Crystal record: La3Y3Ta2O14 (Pm)

The starting structure is that of La3NbO7 (Cmcm), with half of the La replaced by Y and Nb replaced by Ta in one ordered arrangement.

r2SCAN: meta-GGA DFT (VASP), gave the structure
HSE06: hybrid DFT (VASP), at the r2SCAN geometry
PBEsol: plane-wave DFT (VASP), relaxed for itself

Computing times, on virtual CPUs of a shared server
Method | k-points | One run
r2SCAN (VASP) | 3×3×3 | 5.9 min on 6 CPUs
PBEsol (VASP) | 3×3×3 | 5.9 min on 2 CPUs
TPSS (VASP) | 3×3×3 | 13 min on 2 CPUs
HSE06 (VASP) | 2×2×2 | 8.2 min on 12 CPUs
One run is the wall time to compute the 22-atom cell from scratch, at fixed geometry with those k-points, plus any analysis of its bands, orbitals and charges, which differs between methods.

The crystal is monoclinic (Pm). Its primitive cell in extended XYZ format, in Å:
22
Lattice="6.5483 0 0.0749 0 7.6454 0 -2.3544 0 6.1396" pbc="T T T"
O 2.479 3.823 3.44
O 1.649 0 2.765
O -1.345 3.823 5.191
O 5.389 0 1.077
O 5.224 3.823 0.861
O -1.013 0 5.385
O 0.175 5.416 2.853
O 4.051 1.637 3.435
O 2.395 5.62 1.127
O 1.858 1.626 5.068
O 0.175 2.229 2.853
O 4.051 6.009 3.435
O 1.858 6.019 5.068
O 2.395 2.025 1.127
Y 3.29 0 0.288
Y -0.854 0 3.175
Y 5.036 3.823 3.06
La 0.924 3.823 5.752
La 6.531 1.89 0.082
La 6.531 5.755 0.082
Ta 2.118 5.756 3.084
Ta 2.118 1.889 3.084

Ta has 6 O at 1.97 to 2.02 Å.

At 0 K, the machine-learned potential SevenNet-0 finds a vibration that is very soft or unstable.

Method | Band gap (eV) | Formation energy (eV/atom) | Volume per atom (Å³) | Harmonic-mean hole mass (m_e)
r2SCAN | 4.04 | −3.750 | 14.03 | 1.99
HSE06 | 5.07 | n/a | n/a | n/a
PBEsol | 3.49 | −3.511 | 13.75 | 1.88

In r2SCAN the gap is indirect; the valence edge is mainly O p; the conduction edge is mainly Ta d.